Zr5Zn2Al (I4/mmm)

Zr5Zn2Al was derived from Ti5Zn2Al (I4/mmm) by replacing Ti by Zr.

Method
We optimised the atoms and lattice with plane-wave r2SCAN in our DFT code, keeping the symmetry. For comparison we relaxed it with the hybrid HSE06 (our DFT code) and PBEsol (our DFT code).

Computing times, on virtual CPUs of a shared AMD EPYC server
Method | k-points | One run
r2SCAN (our DFT code) | 9×9×9 | 76 s on 1 CPU
PBEsol (our DFT code) | 9×9×9 | 34 s on 1 CPU
r2SCAN+SOC (our DFT code) | 9×9×9 | 3.4 min on 6 CPUs
HSE06 (our DFT code) | 7×7×7 | 40 s on 8 CPUs
RPA@r2SCAN (VASP) | n/a | not given
One run is the wall time to compute the 8-atom cell from scratch, at fixed geometry with those k-points, plus any analysis of its bands, orbitals and charges, which differs between methods. The RPA's time for a cell covers about twenty starts of its program, on the primitive cell and several k-meshes, which count as one run.

HSE06 tends to make a metal's bands too wide and its moments too large, so a GGA is often nearer to measurement. The density of states is a broadened average over interpolated bands, and can be 20% or more from the value at the Fermi level itself.

Structure
The crystal is tetragonal (I4/mmm). Its primitive cell in JSON:
{"lattice_angstrom": [[0.0, -4.391, 0.0], [-4.391, 0.0, 0.0], [2.1955, -2.1955, -8.1706]], "species": ["Al", "Zr", "Zr", "Zr", "Zr", "Zr", "Zn", "Zn"], "fractional": [[0.5, 0.5, 0.0], [0.0, 0.0, 0.0], [0.6323, 0.8677, 0.7355], [0.3677, 0.1323, 0.2645], [0.1323, 0.3677, 0.7355], [0.8677, 0.6323, 0.2645], [0.2498, 0.7502, 0.5004], [0.7502, 0.2498, 0.4996]]}

Stability
At 0 K, PBEsol finds no imaginary vibration at the zone centre. The RPA's numerical error is about 5 meV per atom in a crystal with a clear gap and 15 in one without, or at times three times that, so it doesn't resolve smaller differences. In RPA@r2SCAN (VASP), at the r2SCAN geometry, this crystal's formation energy from the elements is −0.271 eV/atom.

Properties
Formation energy (eV/atom): r2SCAN gives −0.298, HSE06 gives −0.267, PBEsol gives −0.293
Volume per atom (Å³): r2SCAN gives 19.69, HSE06 gives 19.78, PBEsol gives 19.08
Bulk modulus (GPa): r2SCAN gives 104, HSE06 gives 101, PBEsol gives 108
Density of states at E_F (states/eV per atom): r2SCAN gives 0.82, HSE06 gives 0.72, PBEsol gives 0.86
Shear modulus (GPa): r2SCAN gives 43, HSE06 gives 38, PBEsol gives 43

It has no band gap in r2SCAN, and the states at the Fermi level are mainly Zr d. It has none in HSE06 either.